Relaxed structures: HgZnTe2

In HgZnTe2, one Te atom in 16 (next to 3 Hg and 1 Zn) was replaced by Se, Sb or Bi. All runs used one cell of 32 atoms, in which the atoms and the lattice relaxed.

HgZnTe2 (Pmn21), relaxed in r2SCAN:
{"group": "Pmn2_1", "cell": {"a": 4.469, "b": 8.969, "c": 6.344}, "sites": [["Hg", "2a", 0, 0.1378, 0], ["Te", "2a", 0, 0.3901, 0.7319], ["Te", "2a", 0, 0.8647, 0.7725], ["Zn", "2a", 0, 0.6181, 0.9996]]}

HgZnTe2 (Pmn21), relaxed in PBEsol:
{"group": "Pmn2_1", "cell": {"a": 4.433, "b": 8.882, "c": 6.291}, "sites": [["Hg", "2a", 0, 0.1368, 0.9999], ["Te", "2a", 0, 0.3894, 0.7323], ["Te", "2a", 0, 0.8646, 0.7716], ["Zn", "2a", 0, 0.6178, 0.0002]]}

HgZnTe2 (Pmn21), relaxed in r2SCAN+rVV10:
{"group": "Pmn2_1", "cell": {"a": 4.439, "b": 8.914, "c": 6.304}, "sites": [["Hg", "2a", 0, 0.1387, 0.9995], ["Te", "2a", 0, 0.3907, 0.7317], ["Te", "2a", 0, 0.8653, 0.7729], ["Zn", "2a", 0, 0.6186, 0]]}

Se substituting for Te (next to 3 Hg and 1 Zn) in HgZnTe2 (Pmn21), 1 in 16, relaxed in r2SCAN:
32
Lattice="-8.904 -0.0016 -6.323 8.904 -0.0016 -6.323 0 -8.9254 6.3207" pbc="T T T"
Hg -2.257 -1.242 -9.474
Hg 2.257 -1.242 -9.474
Te 0 -5.483 -8.009
Te 0 -1.213 -7.77
Te -4.484 -1.202 -7.749
Te 4.484 -1.202 -7.749
Hg 0 -7.815 -6.386
Zn -4.453 -3.407 -6.316
Zn 0 -3.424 -6.328
Zn 4.453 -3.407 -6.316
Te -6.698 -3.469 -4.88
Te 6.698 -3.469 -4.88
Te -2.216 -3.469 -4.844
Te 2.216 -3.469 -4.844
Te -2.209 -7.738 -4.619
Te 2.209 -7.738 -4.619
Zn -6.693 -5.513 -3.177
Zn -2.216 -5.528 -3.177
Zn 2.216 -5.528 -3.177
Zn 6.693 -5.513 -3.177
Hg -2.15 -1.243 -3.096
Hg 2.15 -1.243 -3.096
Te -4.454 -5.443 -1.704
Te 0 -5.404 -1.699
Te 4.454 -5.443 -1.704
Se 0 -1.228 -1.446
Zn 0 -3.278 -0.085
Hg -4.436 -7.682 0.022
Hg 0 -7.674 -0.025
Hg 4.436 -7.682 0.022
Te -2.202 -7.737 1.742
Te 2.202 -7.737 1.742

Se substituting for Te (next to 3 Hg and 1 Zn) in HgZnTe2 (Pmn21), 1 in 16, relaxed in PBEsol:
32
Lattice="-8.8329 -0.0015 -6.2705 8.8329 -0.0015 -6.2705 0 -8.8413 6.2684" pbc="T T T"
Hg -2.235 -1.221 -9.398
Hg 2.235 -1.221 -9.398
Te 0 -5.437 -7.94
Te -4.447 -1.194 -7.692
Te 0 -1.201 -7.709
Te 4.447 -1.194 -7.692
Hg 0 -7.748 -6.332
Zn -4.414 -3.379 -6.257
Zn 0 -3.395 -6.272
Zn 4.414 -3.379 -6.257
Te -6.645 -3.431 -4.839
Te -2.197 -3.431 -4.8
Te 2.197 -3.431 -4.8
Te 6.645 -3.431 -4.839
Te -2.192 -7.664 -4.586
Te 2.192 -7.664 -4.586
Zn -6.639 -5.456 -3.147
Zn -2.199 -5.475 -3.146
Zn 2.199 -5.475 -3.146
Zn 6.639 -5.456 -3.147
Hg -2.131 -1.219 -3.071
Hg 2.131 -1.219 -3.071
Te -4.418 -5.397 -1.687
Te 0 -5.359 -1.681
Te 4.418 -5.397 -1.687
Se 0 -1.21 -1.442
Zn 0 -3.249 -0.082
Hg -4.401 -7.623 0.017
Hg 0 -7.612 -0.021
Hg 4.401 -7.623 0.017
Te -2.187 -7.662 1.722
Te 2.187 -7.662 1.722

Se substituting for Te (next to 3 Hg and 1 Zn) in HgZnTe2 (Pmn21), 1 in 16, relaxed in r2SCAN+rVV10:
32
Lattice="-8.8436 -0.0013 -6.2846 8.8436 -0.0013 -6.2846 0 -8.8702 6.2828" pbc="T T T"
Hg -2.247 -1.242 -9.417
Hg 2.247 -1.242 -9.417
Te 0 -5.444 -7.958
Te -4.457 -1.186 -7.697
Te 0 -1.201 -7.723
Te 4.457 -1.186 -7.697
Hg 0 -7.764 -6.354
Zn -4.422 -3.382 -6.275
Zn 0 -3.397 -6.287
Zn 4.422 -3.382 -6.275
Te -6.653 -3.453 -4.852
Te 6.653 -3.453 -4.852
Te -2.202 -3.453 -4.816
Te 2.202 -3.453 -4.816
Te -2.192 -7.696 -4.589
Te 2.192 -7.696 -4.589
Zn -6.649 -5.482 -3.156
Zn -2.201 -5.5 -3.157
Zn 2.201 -5.5 -3.157
Zn 6.649 -5.482 -3.156
Hg -2.134 -1.243 -3.08
Hg 2.134 -1.243 -3.08
Te -4.423 -5.403 -1.696
Te 0 -5.362 -1.69
Te 4.423 -5.403 -1.696
Se 0 -1.216 -1.437
Zn 0 -3.252 -0.079
Hg -4.404 -7.622 0.023
Hg 0 -7.619 -0.032
Hg 4.404 -7.622 0.023
Te -2.184 -7.695 1.734
Te 2.184 -7.695 1.734

Sb substituting for Te (next to 3 Hg and 1 Zn) in HgZnTe2 (Pmn21), 1 in 16, relaxed in r2SCAN:
32
Lattice="-8.9098 -0.0063 -6.3525 8.9098 -0.0063 -6.3525 0 -8.9509 6.3437" pbc="T T T"
Hg -2.216 -1.185 -9.559
Hg 2.216 -1.185 -9.559
Te 0 -5.469 -8.053
Te -4.458 -1.219 -7.835
Te 0 -1.222 -7.797
Te 4.458 -1.219 -7.835
Hg 0 -7.867 -6.505
Zn -4.454 -3.416 -6.37
Zn 4.454 -3.416 -6.37
Zn 0 -3.436 -6.343
Te -6.669 -3.486 -4.864
Te -2.238 -3.472 -4.885
Te 2.238 -3.472 -4.885
Te 6.669 -3.486 -4.864
Te -2.192 -7.708 -4.649
Te 2.192 -7.708 -4.649
Zn -6.679 -5.538 -3.172
Zn -2.23 -5.512 -3.183
Zn 2.23 -5.512 -3.183
Zn 6.679 -5.538 -3.172
Hg -2.092 -1.22 -3.123
Hg 2.092 -1.22 -3.123
Te -4.45 -5.474 -1.695
Te 0 -5.482 -1.698
Te 4.45 -5.474 -1.695
Sb 0 -1.293 -1.405
Hg -4.477 -7.766 -0.009
Hg 4.477 -7.766 -0.009
Hg 0 -7.742 0.017
Zn 0 -3.46 0.031
Te -2.246 -7.738 1.725
Te 2.246 -7.738 1.725

Sb substituting for Te (next to 3 Hg and 1 Zn) in HgZnTe2 (Pmn21), 1 in 16, relaxed in PBEsol:
32
Lattice="-8.8412 -0.0061 -6.298 8.8412 -0.0061 -6.298 0 -8.8613 6.2894" pbc="T T T"
Hg -2.201 -1.175 -9.473
Hg 2.201 -1.175 -9.473
Te 0 -5.42 -7.982
Te -4.425 -1.205 -7.772
Te 4.425 -1.205 -7.772
Te 0 -1.211 -7.737
Hg 0 -7.778 -6.427
Zn -4.421 -3.383 -6.313
Zn 0 -3.403 -6.285
Zn 4.421 -3.383 -6.313
Te -6.619 -3.448 -4.822
Te -2.221 -3.433 -4.842
Te 2.221 -3.433 -4.842
Te 6.619 -3.448 -4.822
Te -2.177 -7.634 -4.613
Te 2.177 -7.634 -4.613
Zn -2.213 -5.456 -3.152
Zn 2.213 -5.456 -3.152
Zn -6.628 -5.483 -3.143
Zn 6.628 -5.483 -3.143
Hg -2.092 -1.204 -3.101
Hg 2.092 -1.204 -3.101
Te -4.416 -5.423 -1.681
Te 0 -5.43 -1.683
Te 4.416 -5.423 -1.681
Sb 0 -1.274 -1.401
Hg -4.439 -7.688 -0.006
Hg 0 -7.67 0.012
Hg 4.439 -7.688 -0.006
Zn 0 -3.422 0.031
Te -2.225 -7.664 1.705
Te 2.225 -7.664 1.705

Sb substituting for Te (next to 3 Hg and 1 Zn) in HgZnTe2 (Pmn21), 1 in 16, relaxed in r2SCAN+rVV10:
32
Lattice="-8.8475 -0.0065 -6.3135 8.8475 -0.0065 -6.3135 0 -8.8954 6.3043" pbc="T T T"
Hg -2.196 -1.179 -9.507
Hg 2.196 -1.179 -9.507
Te 0 -5.428 -8.006
Te -4.427 -1.21 -7.791
Te 4.427 -1.21 -7.791
Te 0 -1.213 -7.746
Hg 0 -7.808 -6.476
Zn -4.425 -3.391 -6.331
Zn 0 -3.412 -6.299
Zn 4.425 -3.391 -6.331
Te -2.225 -3.452 -4.855
Te 2.225 -3.452 -4.855
Te -6.621 -3.469 -4.832
Te 6.621 -3.469 -4.832
Te -2.172 -7.659 -4.621
Te 2.172 -7.659 -4.621
Zn -2.215 -5.477 -3.16
Zn 2.215 -5.477 -3.16
Zn -6.629 -5.508 -3.149
Zn 6.629 -5.508 -3.149
Hg -2.075 -1.217 -3.109
Hg 2.075 -1.217 -3.109
Te -4.418 -5.439 -1.682
Te 0 -5.446 -1.687
Te 4.418 -5.439 -1.682
Sb 0 -1.289 -1.388
Hg -4.448 -7.72 -0.011
Hg 0 -7.691 0.015
Hg 4.448 -7.72 -0.011
Zn 0 -3.443 0.039
Te -2.231 -7.695 1.716
Te 2.231 -7.695 1.716

Bi substituting for Te (next to 3 Hg and 1 Zn) in HgZnTe2 (Pmn21), 1 in 16, relaxed in r2SCAN:
32
Lattice="-8.9115 -0.0034 -6.3757 8.9115 -0.0034 -6.3757 0 -8.9756 6.3709" pbc="T T T"
Hg -2.222 -1.176 -9.576
Hg 2.222 -1.176 -9.576
Te 0 -5.458 -8.1
Te -4.473 -1.221 -7.862
Te 4.473 -1.221 -7.862
Te 0 -1.222 -7.822
Hg 0 -7.801 -6.495
Zn -4.454 -3.423 -6.402
Zn 0 -3.44 -6.372
Zn 4.454 -3.423 -6.402
Te -6.656 -3.491 -4.864
Te -2.24 -3.492 -4.914
Te 2.24 -3.492 -4.914
Te 6.656 -3.491 -4.864
Te -2.204 -7.725 -4.65
Te 2.204 -7.725 -4.65
Zn -6.668 -5.55 -3.18
Zn 6.668 -5.55 -3.18
Zn -2.241 -5.522 -3.194
Zn 2.241 -5.522 -3.194
Hg -2.102 -1.213 -3.19
Hg 2.102 -1.213 -3.19
Te -4.45 -5.49 -1.695
Te 0 -5.501 -1.713
Te 4.45 -5.49 -1.695
Bi 0 -1.311 -1.36
Hg -4.481 -7.791 -0.01
Hg 0 -7.761 0.01
Hg 4.481 -7.791 -0.01
Zn 0 -3.569 0.1
Te -2.246 -7.743 1.721
Te 2.246 -7.743 1.721

Bi substituting for Te (next to 3 Hg and 1 Zn) in HgZnTe2 (Pmn21), 1 in 16, relaxed in PBEsol:
32
Lattice="-8.8448 -0.0024 -6.3185 8.8448 -0.0024 -6.3185 0 -8.8899 6.3151" pbc="T T T"
Hg -2.205 -1.166 -9.491
Hg 2.205 -1.166 -9.491
Te 0 -5.406 -8.024
Te -4.434 -1.204 -7.794
Te 0 -1.21 -7.761
Te 4.434 -1.204 -7.794
Hg 0 -7.714 -6.416
Zn -4.421 -3.39 -6.343
Zn 0 -3.403 -6.309
Zn 4.421 -3.39 -6.343
Te -2.223 -3.451 -4.867
Te 2.223 -3.451 -4.867
Te -6.606 -3.454 -4.822
Te 6.606 -3.454 -4.822
Te -2.189 -7.653 -4.615
Te 2.189 -7.653 -4.615
Zn -2.223 -5.468 -3.163
Zn 2.223 -5.468 -3.163
Hg -2.113 -1.2 -3.157
Hg 2.113 -1.2 -3.157
Zn -6.619 -5.496 -3.149
Zn 6.619 -5.496 -3.149
Te 0 -5.453 -1.698
Te -4.416 -5.442 -1.679
Te 4.416 -5.442 -1.679
Bi 0 -1.293 -1.357
Hg -4.439 -7.712 -0.003
Hg 0 -7.693 0.005
Hg 4.439 -7.712 -0.003
Zn 0 -3.531 0.097
Te -2.223 -7.674 1.705
Te 2.223 -7.674 1.705

Bi substituting for Te (next to 3 Hg and 1 Zn) in HgZnTe2 (Pmn21), 1 in 16, relaxed in r2SCAN+rVV10:
32
Lattice="-8.8481 -0.0032 -6.3345 8.8481 -0.0032 -6.3345 0 -8.9221 6.3299" pbc="T T T"
Hg -2.202 -1.166 -9.523
Hg 2.202 -1.166 -9.523
Te 0 -5.412 -8.05
Te -4.441 -1.211 -7.816
Te 0 -1.214 -7.769
Te 4.441 -1.211 -7.816
Hg 0 -7.747 -6.479
Zn -4.424 -3.398 -6.362
Zn 4.424 -3.398 -6.362
Zn 0 -3.415 -6.321
Te -2.227 -3.471 -4.88
Te 2.227 -3.471 -4.88
Te -6.605 -3.472 -4.83
Te 6.605 -3.472 -4.83
Te -2.178 -7.676 -4.624
Te 2.178 -7.676 -4.624
Zn -6.616 -5.519 -3.155
Zn -2.226 -5.489 -3.17
Zn 2.226 -5.489 -3.17
Zn 6.616 -5.519 -3.155
Hg -2.084 -1.206 -3.173
Hg 2.084 -1.206 -3.173
Te -4.416 -5.458 -1.679
Te 0 -5.468 -1.702
Te 4.416 -5.458 -1.679
Bi 0 -1.315 -1.341
Hg -4.452 -7.748 -0.009
Hg 0 -7.715 0.005
Hg 4.452 -7.748 -0.009
Zn 0 -3.558 0.112
Te -2.23 -7.699 1.714
Te 2.23 -7.699 1.714
